Relaxed structures: Y2Si2O7

In Y2Si2O7, one Si atom in 6 was replaced by Ti, Mo or Rh. All runs used one cell of 33 atoms, in which the atoms and the lattice relaxed.

Ti substituting for Si in Y2Si2O7 (C2/m), 1 in 6, relaxed in HSE06:
33
Lattice="-5.8871 0 -4.6834 -4.4093 -4.5227 4.7256 -4.4093 4.5227 4.7256" pbc="T T T"
Ti -4.668 0 -2.762
O -6.408 0 -2.287
Si -7.991 0 -1.896
O -3.872 0 -1.168
O -8.284 -1.344 -1.029
O -8.284 1.344 -1.029
Y -6.851 -2.755 -0.027
Y -6.851 2.755 -0.027
O -8.835 -3.022 1.004
O -8.835 3.022 1.004
O -5.478 -1.342 1.059
O -5.478 1.342 1.059
O -9.766 0 1.409
O -2.908 0 1.385
Si -5.781 0 1.944
O -7.355 0 2.365
Si -8.925 0 2.8
O -11.874 0 3.413
O -4.965 0 3.352
O -5.788 -3.182 3.699
O -9.217 -1.336 3.706
O -9.217 1.336 3.706
O -5.788 3.182 3.699
Y -4.419 -1.709 4.707
Y -4.419 1.709 4.707
Y -7.827 -2.768 4.807
Y -7.827 2.768 4.807
O -6.438 -1.334 5.797
O -6.438 1.334 5.797
O -10.858 0 6.15
Si -6.777 0 6.677
O -8.386 0 7.004
Si -9.95 0 7.52

Ti substituting for Si in Y2Si2O7 (C2/m), 1 in 6, relaxed in PBEsol:
33
Lattice="-5.8782 0 -4.6903 -4.3941 -4.506 4.7218 -4.3941 4.506 4.7218" pbc="T T T"
Ti -4.636 0 -2.766
O -6.387 0 -2.302
Si -7.979 0 -1.911
O -3.85 0 -1.159
O -8.271 -1.352 -1.039
O -8.271 1.352 -1.039
Y -6.836 -2.737 -0.034
Y -6.836 2.737 -0.034
O -8.805 -2.991 1.001
O -8.805 2.991 1.001
O -5.453 -1.351 1.053
O -5.453 1.351 1.053
O -9.756 0 1.39
O -2.912 0 1.371
Si -5.751 0 1.942
O -7.333 0 2.36
Si -8.912 0 2.789
O -11.838 0 3.414
O -4.931 0 3.357
O -5.783 -3.156 3.694
O -9.203 -1.342 3.701
O -9.203 1.342 3.701
O -5.783 3.156 3.694
Y -4.404 -1.711 4.705
Y -4.404 1.711 4.705
Y -7.805 -2.748 4.798
Y -7.805 2.748 4.798
O -6.404 -1.342 5.791
O -6.404 1.342 5.791
O -10.859 0 6.134
Si -6.746 0 6.673
O -8.368 0 6.98
Si -9.937 0 7.507

Ti substituting for Si in Y2Si2O7 (C2/m), 1 in 6, relaxed in r2SCAN:
33
Lattice="-5.9131 0 -4.6907 -4.417 -4.5182 4.7182 -4.417 4.5182 4.7182" pbc="T T T"
Ti -4.682 0 -2.762
O -6.434 0 -2.293
Si -8.022 0 -1.913
O -3.885 0 -1.163
O -8.321 -1.345 -1.048
O -8.321 1.345 -1.048
Y -6.872 -2.743 -0.041
Y -6.872 2.743 -0.041
O -8.854 -3.006 1.002
O -8.854 3.006 1.002
O -5.489 -1.343 1.057
O -5.489 1.343 1.057
O -9.795 0 1.391
O -2.912 0 1.375
Si -5.797 0 1.941
O -7.376 0 2.35
Si -8.95 0 2.78
O -4.982 0 3.349
O -11.916 0 3.402
O -5.807 -3.177 3.683
O -9.245 -1.335 3.687
O -9.245 1.335 3.687
O -5.807 3.177 3.683
Y -4.428 -1.715 4.7
Y -4.428 1.715 4.7
Y -7.846 -2.755 4.796
Y -7.846 2.755 4.796
O -6.443 -1.335 5.794
O -6.443 1.335 5.794
O -10.886 0 6.128
Si -6.79 0 6.672
O -8.406 0 6.982
Si -9.974 0 7.495

Ti substituting for Si in Y2Si2O7 (C2/m), 1 in 6, relaxed in r2SCAN+rVV10:
33
Lattice="-5.9128 0 -4.6863 -4.4057 -4.4992 4.7 -4.4057 4.4992 4.7" pbc="T T T"
Ti -4.672 0 -2.756
O -6.428 0 -2.296
Si -8.017 0 -1.925
O -3.882 0 -1.159
O -8.318 -1.345 -1.063
O -8.318 1.345 -1.063
Y -6.864 -2.723 -0.051
Y -6.864 2.723 -0.051
O -8.836 -2.983 0.997
O -8.836 2.983 0.997
O -5.475 -1.343 1.051
O -5.475 1.343 1.051
O -9.784 0 1.37
O -2.907 0 1.361
Si -5.783 0 1.933
O -7.364 0 2.332
Si -8.939 0 2.756
O -4.971 0 3.34
O -11.905 0 3.386
O -5.801 -3.158 3.66
O -9.234 -1.334 3.662
O -9.234 1.334 3.662
O -5.801 3.158 3.66
Y -4.416 -1.715 4.683
Y -4.416 1.715 4.683
Y -7.83 -2.735 4.773
Y -7.83 2.735 4.773
O -6.421 -1.335 5.776
O -6.421 1.335 5.776
O -10.874 0 6.092
Si -6.771 0 6.65
O -8.391 0 6.942
Si -9.958 0 7.455

Mo substituting for Si in Y2Si2O7 (C2/m), 1 in 6, spin-polarized, relaxed in HSE06:
33
Lattice="-5.8597 0 -4.7373 -4.3787 -4.5375 4.7667 -4.3787 4.5375 4.7667" pbc="T T T"
Mo -4.395 0 -2.842
O -6.304 0 -2.315
Si -7.866 0 -1.957
O -8.232 -1.335 -1.084
O -3.881 0 -1.059
O -8.232 1.335 -1.084
Y -6.811 -2.713 -0.105
Y -6.811 2.713 -0.105
O -8.754 -2.924 0.972
O -8.754 2.924 0.972
O -5.458 -1.352 1.081
O -5.458 1.352 1.081
O -9.736 0 1.427
O -2.862 0 1.401
Si -5.756 0 1.957
O -7.326 0 2.361
Si -8.882 0 2.814
O -11.869 0 3.445
O -4.955 0 3.373
O -5.755 -3.191 3.734
O -9.157 -1.333 3.736
O -9.157 1.333 3.736
O -5.755 3.191 3.734
Y -4.4 -1.692 4.734
Y -4.4 1.692 4.734
Y -7.78 -2.777 4.903
Y -7.78 2.777 4.903
O -6.399 -1.332 5.866
O -6.399 1.332 5.866
O -10.926 0 6.264
Si -6.759 0 6.738
O -8.393 0 6.989
Si -9.923 0 7.601

Mo substituting for Si in Y2Si2O7 (C2/m), 1 in 6, spin-polarized, relaxed in PBEsol:
33
Lattice="-5.8626 0 -4.7418 -4.368 -4.5162 4.7552 -4.368 4.5162 4.7552" pbc="T T T"
Mo -4.387 0 -2.845
O -6.298 0 -2.335
Si -7.871 0 -1.975
O -8.235 -1.342 -1.096
O -3.89 0 -1.058
O -8.235 1.342 -1.096
Y -6.805 -2.697 -0.108
Y -6.805 2.697 -0.108
O -8.741 -2.89 0.973
O -8.741 2.89 0.973
O -5.44 -1.362 1.072
O -5.44 1.362 1.072
O -9.741 0 1.399
O -2.873 0 1.383
Si -5.735 0 1.948
O -7.316 0 2.34
Si -8.88 0 2.792
O -11.842 0 3.438
O -4.933 0 3.373
O -5.761 -3.163 3.722
O -9.151 -1.339 3.721
O -9.151 1.339 3.721
O -5.761 3.163 3.722
Y -4.391 -1.693 4.723
Y -4.391 1.693 4.723
Y -7.768 -2.751 4.878
Y -7.768 2.751 4.878
O -6.371 -1.34 5.85
O -6.371 1.34 5.85
O -10.91 0 6.227
Si -6.729 0 6.726
O -8.372 0 6.966
Si -9.911 0 7.575

Mo substituting for Si in Y2Si2O7 (C2/m), 1 in 6, spin-polarized, relaxed in r2SCAN:
33
Lattice="-5.89 0 -4.745 -4.3883 -4.5287 4.7583 -4.3883 4.5287 4.7583" pbc="T T T"
Mo -4.416 0 -2.842
O -6.335 0 -2.306
Si -7.906 0 -1.974
O -8.28 -1.336 -1.105
O -3.91 0 -1.053
O -8.28 1.336 -1.105
Y -6.834 -2.697 -0.12
Y -6.834 2.697 -0.12
O -8.776 -2.901 0.972
O -8.776 2.901 0.972
O -5.471 -1.354 1.08
O -5.471 1.354 1.08
O -9.771 0 1.408
O -2.863 0 1.387
Si -5.776 0 1.953
O -7.351 0 2.34
Si -8.91 0 2.79
O -11.919 0 3.435
O -4.976 0 3.369
O -5.78 -3.183 3.714
O -9.187 -1.332 3.714
O -9.187 1.332 3.714
O -5.78 3.183 3.714
Y -4.412 -1.698 4.726
Y -4.412 1.698 4.726
Y -7.803 -2.759 4.889
Y -7.803 2.759 4.889
O -6.405 -1.332 5.863
O -6.405 1.332 5.863
O -10.949 0 6.233
Si -6.773 0 6.734
O -8.412 0 6.967
Si -9.949 0 7.569

Mo substituting for Si in Y2Si2O7 (C2/m), 1 in 6, spin-polarized, relaxed in r2SCAN+rVV10:
33
Lattice="-5.8932 0 -4.7395 -4.3782 -4.5069 4.7374 -4.3782 4.5069 4.7374" pbc="T T T"
Mo -4.411 0 -2.836
O -6.332 0 -2.302
Si -7.908 0 -1.986
O -8.285 -1.336 -1.121
O -8.285 1.336 -1.121
O -3.916 0 -1.049
Y -6.828 -2.675 -0.132
Y -6.828 2.675 -0.132
O -8.761 -2.874 0.97
O -8.761 2.874 0.97
O -5.459 -1.354 1.074
O -5.459 1.354 1.074
O -9.766 0 1.384
O -2.856 0 1.37
Si -5.764 0 1.943
O -7.343 0 2.315
Si -8.902 0 2.761
O -11.913 0 3.419
O -4.97 0 3.36
O -5.777 -3.163 3.687
O -9.178 -1.33 3.686
O -9.178 1.33 3.686
O -5.777 3.163 3.687
Y -4.402 -1.698 4.706
Y -4.402 1.698 4.706
Y -7.79 -2.735 4.861
Y -7.79 2.735 4.861
O -6.383 -1.332 5.844
O -6.383 1.332 5.844
O -10.934 0 6.188
Si -6.755 0 6.709
O -8.397 0 6.923
Si -9.935 0 7.522

Rh substituting for Si in Y2Si2O7 (C2/m), 1 in 6, spin-polarized, relaxed in HSE06:
33
Lattice="-5.8386 -0.0151 -4.7829 -4.3402 -4.4883 4.7692 -4.3468 4.5331 4.8059" pbc="T T T"
Rh -4.335 -0.067 -2.8
O -6.201 -0.348 -2.241
Si -7.767 -0.061 -1.978
O -8.261 -1.355 -1.093
O -8.078 1.288 -1.106
O -3.894 0.037 -1.012
Y -6.788 -2.673 -0.162
Y -6.781 2.733 -0.112
O -8.782 3.109 0.72
O -8.779 -3.075 0.861
O -5.44 -1.332 1.092
O -5.421 1.383 1.107
O -9.667 0.034 1.4
O -2.76 0.022 1.412
Si -5.721 0.022 1.968
O -7.288 0.039 2.361
Si -8.842 0.045 2.804
O -4.921 0.019 3.382
O -11.762 0.056 3.398
O -5.735 -3.126 3.732
O -9.111 -1.286 3.725
O -9.102 1.376 3.73
O -5.756 3.192 3.742
Y -4.376 1.719 4.734
Y -4.387 -1.67 4.77
Y -7.736 -2.711 4.915
Y -7.743 2.805 4.953
O -6.363 -1.288 5.904
O -6.354 1.365 5.872
O -10.921 0.062 6.32
Si -6.715 0.052 6.766
O -8.358 0.063 7.002
Si -9.879 0.062 7.642

Rh substituting for Si in Y2Si2O7 (C2/m), 1 in 6, spin-polarized, relaxed in PBEsol:
33
Lattice="-5.8411 -0.0134 -4.7841 -4.3258 -4.4618 4.7519 -4.3421 4.5254 4.7975" pbc="T T T"
Rh -4.34 -0.066 -2.789
O -6.195 -0.426 -2.198
Si -7.771 -0.058 -1.984
O -8.292 -1.357 -1.111
O -8.067 1.3 -1.106
O -3.898 0.035 -1.001
Y -6.774 -2.629 -0.194
Y -6.78 2.739 -0.092
O -8.795 3.121 0.69
O -8.762 -3.051 0.826
O -5.417 -1.337 1.08
O -5.404 1.4 1.102
O -2.747 0.038 1.39
O -9.673 0.05 1.372
Si -5.703 0.025 1.956
O -7.281 0.036 2.331
Si -8.841 0.058 2.782
O -4.903 0.024 3.379
O -11.728 0.076 3.391
O -5.739 -3.085 3.717
O -9.111 -1.281 3.706
O -9.083 1.394 3.717
O -5.765 3.181 3.727
Y -4.37 1.727 4.713
Y -4.383 -1.663 4.767
Y -7.723 -2.674 4.881
Y -7.728 2.797 4.939
O -6.346 -1.284 5.893
O -6.321 1.386 5.854
O -10.906 0.097 6.276
Si -6.688 0.069 6.756
O -8.34 0.095 6.979
Si -9.871 0.09 7.613

Rh substituting for Si in Y2Si2O7 (C2/m), 1 in 6, spin-polarized, relaxed in r2SCAN:
33
Lattice="-5.8692 -0.0156 -4.79 -4.3409 -4.467 4.7489 -4.3609 4.5432 4.803" pbc="T T T"
Rh -4.366 -0.08 -2.792
O -6.233 -0.438 -2.205
Si -7.802 -0.066 -1.992
O -8.334 -1.357 -1.126
O -8.091 1.286 -1.119
O -3.93 0.044 -0.997
Y -6.802 -2.633 -0.205
Y -6.807 2.744 -0.103
O -8.828 3.121 0.687
O -8.797 -3.044 0.854
O -5.451 -1.323 1.085
O -5.428 1.399 1.111
O -2.739 0.041 1.394
O -9.7 0.058 1.375
Si -5.739 0.031 1.958
O -7.312 0.051 2.33
Si -8.867 0.071 2.775
O -4.94 0.026 3.374
O -11.8 0.088 3.381
O -5.754 -3.099 3.703
O -9.141 -1.258 3.697
O -9.117 1.404 3.702
O -5.788 3.207 3.723
Y -4.391 1.737 4.71
Y -4.402 -1.663 4.77
Y -7.753 -2.668 4.881
Y -7.763 2.815 4.951
O -6.375 -1.266 5.903
O -6.354 1.387 5.86
O -10.937 0.102 6.28
Si -6.726 0.079 6.759
O -8.372 0.103 6.981
Si -9.903 0.102 7.605

Rh substituting for Si in Y2Si2O7 (C2/m), 1 in 6, spin-polarized, relaxed in r2SCAN+rVV10:
33
Lattice="-5.8736 -0.0147 -4.7879 -4.3197 -4.427 4.7176 -4.3549 4.5359 4.7887" pbc="T T T"
Rh -4.366 -0.088 -2.783
O -6.231 -0.452 -2.182
Si -7.801 -0.059 -2.005
O -8.35 -1.354 -1.157
O -8.088 1.289 -1.128
O -3.931 0.047 -0.991
Y -6.788 -2.59 -0.24
Y -6.808 2.737 -0.096
O -8.835 3.124 0.668
O -8.771 -3 0.853
O -5.437 -1.315 1.072
O -5.412 1.41 1.107
O -9.692 0.08 1.344
O -2.717 0.057 1.373
Si -5.726 0.038 1.944
O -7.303 0.062 2.295
Si -8.857 0.097 2.739
O -4.935 0.028 3.36
O -11.783 0.117 3.358
O -5.74 -3.057 3.665
O -9.135 -1.228 3.664
O -9.096 1.431 3.665
O -5.79 3.203 3.696
Y -4.379 1.746 4.671
Y -7.732 -2.618 4.834
Y -4.389 -1.651 4.759
Y -7.747 2.815 4.938
O -6.32 1.407 5.835
O -6.354 -1.246 5.886
O -10.917 0.136 6.229
Si -6.7 0.104 6.734
O -8.35 0.143 6.934
Si -9.883 0.139 7.552
